Trigonal TiPt2Se3S3 from first principles

This crystal was built from TiPt2Se6 (R-3; itself made from PtSe2 by substitution) by making a 1 + 1 superlattice of Se and S (0001) planes.

The geometry is from HSE06+D3 (VASP, 450 eV cutoff) under symmetry constraints. Single-point runs followed with MS-B86bl (VASP). Values from r2SCAN+D3(BJ) (VASP) follow a separate relaxation.

Computing times, on virtual CPUs of a shared AMD EPYC server
Method | k-points | One run
HSE06+D3 (VASP) | 3×3×3 | not given
r2SCAN+D3(BJ) (VASP) | 5×5×5 | not given
MS-B86bl (VASP) | 5×5×5 | not given
PBEsol+DMFT (w2dynamics) | 8×8×8 | 16 min on 8 CPUs
One run is the wall time to compute the 9-atom cell from scratch, at fixed geometry with those k-points, plus any analysis of its bands, orbitals and charges, which differs between methods. Semilocal runs correct the energies, forces and stresses of HSE06+D3 (VASP) for a coarse k-mesh, and a single run's time leaves them out. DMFT's k-points and times are for primitive cells, which can have fewer atoms, and one run covers its bands and all the iterations of its loop.

A machine-learned potential finds that this structure, once disturbed, distorts and gains at least 6 meV per atom. Spin-orbit coupling is left out of the properties listed below, though the crystal holds Pt. The formation energy's elemental references include the S8 molecule. HSE06+D3 (VASP): In tests on layered crystals, this functional mostly had a layer's own lattice within 1%, but put the layers 2 to 3% too far apart. MS-B86bl is a meta-GGA “made simple”, meant for molecules on metals. MS-B86bl typically makes a semiconductor's gap 0.8 eV too narrow. The HSE06+D3 k-mesh is coarse, which can put its gap about 0.05 eV off.

The crystal is trigonal (R3). Its primitive cell in POSCAR format:
TiPt2Se3S3
1.0
6.116 0 0
-3.058 5.2967 0
3.058 -1.7656 5.793
Ti S Se Pt
1 3 3 2
Direct
0.4885 0.5115 0.5344
0.0805 0.5752 0.7296
0.4248 0.2349 0.7296
0.7651 0.9195 0.7296
0.5797 0.7535 0.2579
0.916 0.4203 0.2579
0.2465 0.084 0.2579
0.8332 0.1668 0.5004
0.1657 0.8343 0.5028

Method | Band gap (eV) | Formation energy (eV/atom) | Volume per atom (Å³) | Harmonic-mean electron mass (m_e)
HSE06+D3 | 1.61 | n/a | 20.85 | n/a
r2SCAN+D3(BJ) | 0.95 | −0.732 | 20.68 | 1.610
MS-B86bl | 1.12 | n/a | n/a | n/a

In HSE06+D3 the gap is indirect. Rev-vdW-DF2 in the program VASP disagrees on the harmonic-mean electron mass, giving 1.172 m_e. The tight-binding model GFN1-xTB has no result, as it relaxes the crystal to another structure. Dynamical mean-field theory (PBEsol+DMFT in w2dynamics; U = 3.7 eV and J = 0.57 eV on Ti d; a static U of 3 eV on S p and 3 eV on Se p) describes the paramagnet at 600 K. Such results depend on U and J, and a gap is typically 0.6 eV off. The paramagnet is an insulator, whose states are 6% Ti d just below the gap and 64% just above. It has a gap of about 1.0 eV and no large unscreened d moment.